Cubic Al3Co from first principles

Al3Co was modelled from Al (Fm-3m) by replacing 25% of the Al by Co in an ordered pattern.

The geometry is from PBEsol (VASP, 450 eV cutoff) under symmetry constraints. Values from PBE (GPAW) follow a separate relaxation.

Computing times, on virtual CPUs of a shared server
Method | k-points | One run
PBEsol (VASP) | 9×9×9 | not given
PBE (GPAW) | 9×9×9 | 19 s on 2 CPUs
MS2 (GPAW) | 9×9×9 | 67 s on 2 CPUs
One run is the wall time to compute the 4-atom cell from scratch, at fixed geometry with those k-points, plus any analysis of its bands, orbitals and charges, which differs between methods.

The properties listed below are for a state with no moment on Co. The plasma energy is the unscreened one, from the bands' slopes on the Fermi surface, which was sampled on a fine grid of its own, and not on the k-mesh. It is not the plasmon's energy, which is shifted by transitions between bands. Among metals that have been measured, Drude fits to optical data mostly come within 10% of such values for simple and noble metals. They are up to about 40% lower for transition metals and their compounds, and lower still for strongly correlated ones. The product ρλ of resistivity and mean free path follows from the Fermi surface alone, which was sampled on a fine grid of its own, and not on the k-mesh. It assumes one mean free path λ for all electrons, and gives neither ρ nor λ by itself. The smaller it is, the less resistivity a thin film's or wire's surfaces add. As a guide to real films it is rough: among metals that have been measured, fits to resistivity against thickness match it for some, and are larger for most, at times tenfold.

The crystal is cubic, Pm-3m (No. 221), with a = 3.762 Å. Its sites are Co 1a (0, 0, 0); Al 3c (0, 1/2, 1/2).

Property | PBEsol | PBE
Formation energy (eV/atom) | −0.220 | −0.212
Volume per atom (Å³) | 13.31 | 13.70
Drude plasma energy (mean over directions), in eV | 5.49 | n/a
Resistivity times mean free path, ρλ (mean over directions), in 10⁻¹⁶ Ω m² | 11.32 | n/a

It has no band gap in PBEsol, and the states at the Fermi level are mainly Co d.

At 0 K, PBEsol finds no imaginary vibration at the zone centre. Its PBEsol energy of mixing from Al and Co in the Fm-3m structure is −223 meV/atom.